Relaxed structures: WSeTe

In WSeTe, one Te atom in 8 was replaced by As, Sb or Bi. All runs used one cell of 24 atoms, in which the atoms and the lattice relaxed.

WSeTe (Pnnm), relaxed in rev-vdW-DF2 (VASP):
{"group": "Pnnm", "cell": {"a": 5.889, "b": 13.768, "c": 3.418}, "sites": [["Se", "4g", 0.1879, 0.8679, 0], ["Te", "4g", 0.1912, 0.6121, 0], ["W", "4g", 0.1442, 0.2505, 0]]}

As substituting for Te in WSeTe (Pnnm), 1 in 8, relaxed in rev-vdW-DF2 (VASP):
24
Lattice="-5.8852 -0.017 -3.3989 5.8852 0.017 -3.3989 -0.0424 -13.5974 0" pbc="T T T"
Te 1.837 -12.136 -5.098
W -2.093 -10.251 -5.098
Se 1.831 -8.6 -5.098
Se -1.869 -4.943 -5.098
W 2.103 -3.332 -5.098
Te -1.857 -1.478 -5.098
W 4.985 -3.333 -3.462
Se -1.105 -11.869 -3.394
Se 4.781 -11.852 -3.404
W -5.044 -10.245 -3.393
W 0.841 -10.228 -3.405
Te -1.132 -8.333 -3.402
Te 4.753 -8.316 -3.396
Te -4.798 -5.257 -3.399
Te 1.087 -5.24 -3.399
Se -4.825 -1.736 -3.391
Se 1.06 -1.719 -3.407
W -0.9 -3.35 -3.336
Te 1.818 -12.122 -1.699
W -2.095 -10.243 -1.699
Se 1.829 -8.608 -1.699
Se -1.874 -5.032 -1.699
W 2.037 -3.327 -1.699
As -1.877 -1.619 -1.699

Sb substituting for Te in WSeTe (Pnnm), 1 in 8, relaxed in rev-vdW-DF2 (VASP):
24
Lattice="-5.9002 0.0033 -3.4012 5.9002 -0.0033 -3.4012 0.0091 -13.7396 0" pbc="T T T"
Te 1.828 -12.219 -5.102
W -2.099 -10.317 -5.102
Se 1.847 -8.693 -5.102
Se -1.835 -5.023 -5.102
W 2.141 -3.429 -5.102
Te -1.824 -1.548 -5.102
Se -1.106 -11.937 -3.402
Se 4.794 -11.94 -3.401
W -5.049 -10.306 -3.401
W 0.851 -10.31 -3.402
Te -1.123 -8.412 -3.401
Te 4.777 -8.415 -3.401
Te -4.775 -5.335 -3.397
Te 1.125 -5.338 -3.405
W -0.841 -3.438 -3.354
W 5.059 -3.442 -3.448
Se -4.779 -1.804 -3.395
Se 1.121 -1.807 -3.407
Te 1.826 -12.218 -1.701
W -2.097 -10.32 -1.701
Se 1.845 -8.692 -1.701
Se -1.829 -5.083 -1.701
W 2.081 -3.422 -1.701
Sb -1.829 -1.428 -1.701

Bi substituting for Te in WSeTe (Pnnm), 1 in 8, relaxed in rev-vdW-DF2 (VASP):
24
Lattice="-5.8984 0.0142 -3.3989 5.8984 -0.0142 -3.3989 0.0369 -13.8589 0" pbc="T T T"
Te 1.82 -12.292 -5.098
W -2.1 -10.38 -5.098
Se 1.852 -8.764 -5.098
Se -1.809 -5.076 -5.098
W 2.17 -3.496 -5.098
Te -1.802 -1.612 -5.098
W 5.087 -3.516 -3.457
Se -1.106 -12.002 -3.402
Se 4.792 -12.016 -3.395
W -5.043 -10.366 -3.401
W 0.855 -10.38 -3.396
Te -1.116 -8.479 -3.399
Te 4.783 -8.493 -3.399
Te -4.754 -5.388 -3.392
Te 1.144 -5.402 -3.406
Se -4.747 -1.855 -3.394
Se 1.151 -1.869 -3.404
W -0.812 -3.501 -3.341
Te 1.827 -12.297 -1.699
W -2.095 -10.386 -1.699
Se 1.849 -8.759 -1.699
Se -1.806 -5.144 -1.699
W 2.097 -3.489 -1.699
Bi -1.795 -1.346 -1.699
